Relaxed structures: Pb2Sn2S3Te

In Pb2Sn2S3Te, every Pb atom was replaced by Ge or Cd. Each began in the structure of Pb2Sn2S3Te, and the atoms and the lattice relaxed within its symmetry.

Pb2Sn2S3Te (Amm2), relaxed in rVV10 (our DFT code):
{"group": "Amm2", "cell": {"a": 8.718, "b": 4.271, "c": 12.111}, "sites": [["Pb", "2a", 0, 0, 0.1229], ["Pb", "2b", 0.5, 0, 0.1193], ["S", "2b", 0.5, 0, 0.3485], ["S", "4c", 0.2524, 0, 0.6499], ["Sn", "4c", 0.2729, 0, 0.8638], ["Te", "2a", 0, 0, 0.3821]]}

Pb2Sn2S3Te (Amm2), relaxed in vdW-DF3-opt2 (Quantum ESPRESSO):
{"group": "Amm2", "cell": {"a": 8.55, "b": 4.204, "c": 11.863}, "sites": [["Pb", "2a", 0, 0, 0.1203], ["Pb", "2b", 0.5, 0, 0.1176], ["S", "2b", 0.5, 0, 0.3499], ["S", "4c", 0.2526, 0, 0.65], ["Sn", "4c", 0.2731, 0, 0.8657], ["Te", "2a", 0, 0, 0.381]]}

Pb2Sn2S3Te (Amm2), relaxed in LDA (CP2K):
{"group": "Amm2", "cell": {"a": 8.373, "b": 4.144, "c": 11.616}, "sites": [["Pb", "2a", 0, 0, 0.1222], ["Pb", "2b", 0.5, 0, 0.1167], ["S", "2b", 0.5, 0, 0.349], ["S", "4c", 0.2526, 0, 0.649], ["Sn", "4c", 0.2733, 0, 0.8661], ["Te", "2a", 0, 0, 0.3818]]}

Ge2Sn2S3Te (Amm2), unstable to distortion according to a learned potential, relaxed in r2SCAN+rVV10 (our DFT code):
{"group": "Amm2", "cell": {"a": 8.198, "b": 4.111, "c": 11.452}, "sites": [["Ge", "2a", 0, 0, 0.1365], ["Ge", "2b", 0.5, 0, 0.1293], ["S", "2b", 0.5, 0, 0.3327], ["S", "4c", 0.252, 0, 0.6453], ["Sn", "4c", 0.2733, 0, 0.8705], ["Te", "2a", 0, 0, 0.3698]]}

Cd2Sn2S3Te (Amm2), unstable to distortion according to a learned potential, relaxed in vdW-DF3-opt2 (Quantum ESPRESSO):
{"group": "Amm2", "cell": {"a": 8.454, "b": 3.977, "c": 11.561}, "sites": [["Cd", "2a", 0, 0, 0.1311], ["Cd", "2b", 0.5, 0, 0.1317], ["S", "2b", 0.5, 0, 0.3617], ["S", "4c", 0.2675, 0, 0.6339], ["Sn", "4c", 0.2749, 0, 0.8593], ["Te", "2a", 0, 0, 0.3891]]}

Cd2Sn2S3Te (Amm2), unstable to distortion according to a learned potential, relaxed in r2SCAN+rVV10 (our DFT code) (doubtful: it relaxed to a cell whose proportions differ from the given one's by over 8%):
{"group": "Amm2", "cell": {"a": 7.956, "b": 4.057, "c": 11.83}, "sites": [["Cd", "2a", 0, 0, 0.1546], ["Cd", "2b", 0.5, 0, 0.0912], ["S", "2b", 0.5, 0, 0.3076], ["S", "4c", 0.2328, 0, 0.654], ["Sn", "4c", 0.2833, 0, 0.8672], ["Te", "2a", 0, 0, 0.4042]]}

Cd2Sn2S3Te (Amm2), unstable to distortion according to a learned potential, relaxed in LDA (CP2K):
{"group": "Amm2", "cell": {"a": 8.385, "b": 3.876, "c": 11.373}, "sites": [["Cd", "2a", 0, 0, 0.1279], ["Cd", "2b", 0.5, 0, 0.1312], ["S", "2b", 0.5, 0, 0.3683], ["S", "4c", 0.269, 0, 0.6335], ["Sn", "4c", 0.2736, 0, 0.8578], ["Te", "2a", 0, 0, 0.39]]}

Cd2Sn2S3Te (Amm2), held on the lattice of Pb2Sn2S3Te, relaxed in rVV10 (our DFT code):
{"group": "Amm2", "cell": {"a": 8.716, "b": 4.269, "c": 12.122}, "sites": [["Cd", "2a", 0, 0, 0.142], ["Cd", "2b", 0.5, 0, 0.1372], ["S", "2b", 0.5, 0, 0.3536], ["S", "4c", 0.2683, 0, 0.6363], ["Sn", "4c", 0.2768, 0, 0.8548], ["Te", "2a", 0, 0, 0.3851]]}

Cd2Sn2S3Te (Amm2), held on the lattice of Pb2Sn2S3Te, relaxed in r2SCAN+rVV10 (our DFT code):
{"group": "Amm2", "cell": {"a": 8.519, "b": 4.207, "c": 11.916}, "sites": [["Cd", "2a", 0, 0, 0.143], ["Cd", "2b", 0.5, 0, 0.1309], ["S", "2b", 0.5, 0, 0.3459], ["S", "4c", 0.2589, 0, 0.6406], ["Sn", "4c", 0.2772, 0, 0.8572], ["Te", "2a", 0, 0, 0.3844]]}
